Relaxed structures: Cs2TiF6

A uniaxial stress strained Cs2TiF6 along [1-100]. Positive strain is tensile. The atoms and the rest of the lattice relaxed, so that the only stress is the imposed one.

Cs2TiF6 (P-3m1), relaxed in LDA (CP2K):
{"group": "P-3m1", "cell": {"a": 6.034, "c": 4.774}, "sites": [["Cs", "2d", "1/3", "2/3", 0.7039], ["F", "6i", 0.1477, 0.2953, 0.2177], ["Ti", "1a", 0, 0, 0]]}

Cs2TiF6 (P-3m1), -2.4% uniaxial strain along [1-100], relaxed in r2SCAN (VASP):
{"group": "C2/m", "cell": {"a": 10.489, "b": 6.264, "c": 4.997, "beta": 90.62}, "sites": [["Cs", "4i", 0.1655, 0.5, 0.3024], ["F", "4i", 0.1492, 0, 0.2122], ["F", "8j", 0.0733, 0.2158, 0.7887], ["Ti", "2a", 0, 0, 0]]}

Cs2TiF6 (P-3m1), -2.4% uniaxial strain along [1-100], relaxed in PBEsol (GPAW):
{"group": "C2/m", "cell": {"a": 10.397, "b": 6.211, "c": 5.018, "beta": 90.75}, "sites": [["Cs", "4i", 0.1658, 0.5, 0.3004], ["F", "4i", 0.1505, 0, 0.2119], ["F", "8j", 0.0738, 0.2174, 0.7898], ["Ti", "2a", 0, 0, 0]]}

Cs2TiF6 (P-3m1), -2.4% uniaxial strain along [1-100], relaxed in LDA (CP2K):
{"group": "C2/m", "cell": {"a": 10.199, "b": 6.083, "c": 4.832, "beta": 90.45}, "sites": [["Cs", "4i", 0.1651, 0.5, 0.2982], ["F", "4i", 0.1512, 0, 0.2168], ["F", "8j", 0.0753, 0.2198, 0.7856], ["Ti", "2a", 0, 0, 0]]}

Cs2TiF6 (P-3m1), -1.2% uniaxial strain along [1-100], relaxed in r2SCAN (VASP):
{"group": "C2/m", "cell": {"a": 10.618, "b": 6.235, "c": 4.974, "beta": 90.3}, "sites": [["Cs", "4i", 0.1661, 0.5, 0.3017], ["F", "4i", 0.1472, 0, 0.2126], ["F", "8j", 0.073, 0.2168, 0.7879], ["Ti", "2a", 0, 0, 0]]}

Cs2TiF6 (P-3m1), -1.2% uniaxial strain along [1-100], relaxed in PBEsol (GPAW):
{"group": "C2/m", "cell": {"a": 10.525, "b": 6.182, "c": 4.996, "beta": 90.34}, "sites": [["Cs", "4i", 0.1661, 0.5, 0.2999], ["F", "4i", 0.1483, 0, 0.2123], ["F", "8j", 0.0737, 0.2184, 0.789], ["Ti", "2a", 0, 0, 0]]}

Cs2TiF6 (P-3m1), -1.2% uniaxial strain along [1-100], relaxed in LDA (CP2K):
{"group": "C2/m", "cell": {"a": 10.325, "b": 6.057, "c": 4.804, "beta": 90.23}, "sites": [["Cs", "4i", 0.166, 0.5, 0.2971], ["F", "4i", 0.1494, 0, 0.2172], ["F", "8j", 0.0746, 0.2207, 0.7841], ["Ti", "2a", 0, 0, 0]]}

Cs2TiF6 (P-3m1), +1.2% uniaxial strain along [1-100], relaxed in r2SCAN (VASP):
{"group": "C2/m", "cell": {"a": 10.878, "b": 6.18, "c": 4.934, "beta": 90.28}, "sites": [["Cs", "4i", 0.1671, 0.5, 0.7002], ["F", "4i", 0.1434, 0, 0.7867], ["F", "8j", 0.0722, 0.2188, 0.2137], ["Ti", "2a", 0, 0, 0]]}

Cs2TiF6 (P-3m1), +1.2% uniaxial strain along [1-100], relaxed in PBEsol (GPAW):
{"group": "C2/m", "cell": {"a": 10.782, "b": 6.12, "c": 4.961, "beta": 90.38}, "sites": [["Cs", "4i", 0.167, 0.5, 0.7022], ["F", "4i", 0.1447, 0, 0.789], ["F", "8j", 0.0727, 0.2206, 0.2131], ["Ti", "2a", 0, 0, 0]]}

Cs2TiF6 (P-3m1), +1.2% uniaxial strain along [1-100], relaxed in LDA (CP2K):
{"group": "C2/m", "cell": {"a": 10.577, "b": 6.01, "c": 4.753, "beta": 90.29}, "sites": [["Cs", "4i", 0.1672, 0.5, 0.7052], ["F", "4i", 0.1456, 0, 0.7816], ["F", "8j", 0.0737, 0.2224, 0.2184], ["Ti", "2a", 0, 0, 0]]}

Cs2TiF6 (P-3m1), +2.4% uniaxial strain along [1-100], relaxed in r2SCAN (VASP):
{"group": "C2/m", "cell": {"a": 11.007, "b": 6.154, "c": 4.917, "beta": 90.56}, "sites": [["Cs", "4i", 0.1675, 0.5, 0.7013], ["F", "4i", 0.1415, 0, 0.7866], ["F", "8j", 0.0718, 0.2197, 0.2145], ["Ti", "2a", 0, 0, 0]]}

Cs2TiF6 (P-3m1), +2.4% uniaxial strain along [1-100], relaxed in PBEsol (GPAW):
{"group": "C2/m", "cell": {"a": 10.91, "b": 6.091, "c": 4.953, "beta": 90.82}, "sites": [["Cs", "4i", 0.1671, 0.5, 0.7033], ["F", "4i", 0.143, 0, 0.7905], ["F", "8j", 0.0722, 0.2217, 0.214], ["Ti", "2a", 0, 0, 0]]}

Cs2TiF6 (P-3m1), +2.4% uniaxial strain along [1-100], relaxed in LDA (CP2K):
{"group": "C2/m", "cell": {"a": 10.703, "b": 5.987, "c": 4.733, "beta": 90.47}, "sites": [["Cs", "4i", 0.1679, 0.5, 0.7066], ["F", "4i", 0.144, 0, 0.7813], ["F", "8j", 0.0731, 0.2232, 0.2191], ["Ti", "2a", 0, 0, 0]]}

Cs2TiF6 (P-3m1), +2.4% uniaxial strain along [1-100], other dimensions held, relaxed in r2SCAN (VASP):
{"group": "C2/m", "cell": {"a": 11.007, "b": 6.206, "c": 4.954, "beta": 90.0}, "sites": [["Cs", "4i", 0.1673, 0.5, 0.2993], ["F", "4i", 0.142, 0, 0.2134], ["F", "8j", 0.0713, 0.218, 0.7876], ["Ti", "2a", 0, 0, 0]]}

Cs2TiF6 (P-3m1), +2.4% uniaxial strain along [1-100], other dimensions held, relaxed in PBEsol (GPAW):
{"group": "C2/m", "cell": {"a": 10.91, "b": 6.151, "c": 4.976, "beta": 90.0}, "sites": [["Cs", "4i", 0.1671, 0.5, 0.2965], ["F", "4i", 0.1432, 0, 0.2123], ["F", "8j", 0.0719, 0.2197, 0.7886], ["Ti", "2a", 0, 0, 0]]}

Cs2TiF6 (P-3m1), +2.4% uniaxial strain along [1-100], other dimensions held, relaxed in LDA (CP2K):
{"group": "C2/m", "cell": {"a": 10.703, "b": 6.034, "c": 4.774, "beta": 90.0}, "sites": [["Cs", "4i", 0.1676, 0.5, 0.2945], ["F", "4i", 0.1446, 0, 0.2177], ["F", "8j", 0.0725, 0.2217, 0.7828], ["Ti", "2a", 0, 0, 0]]}
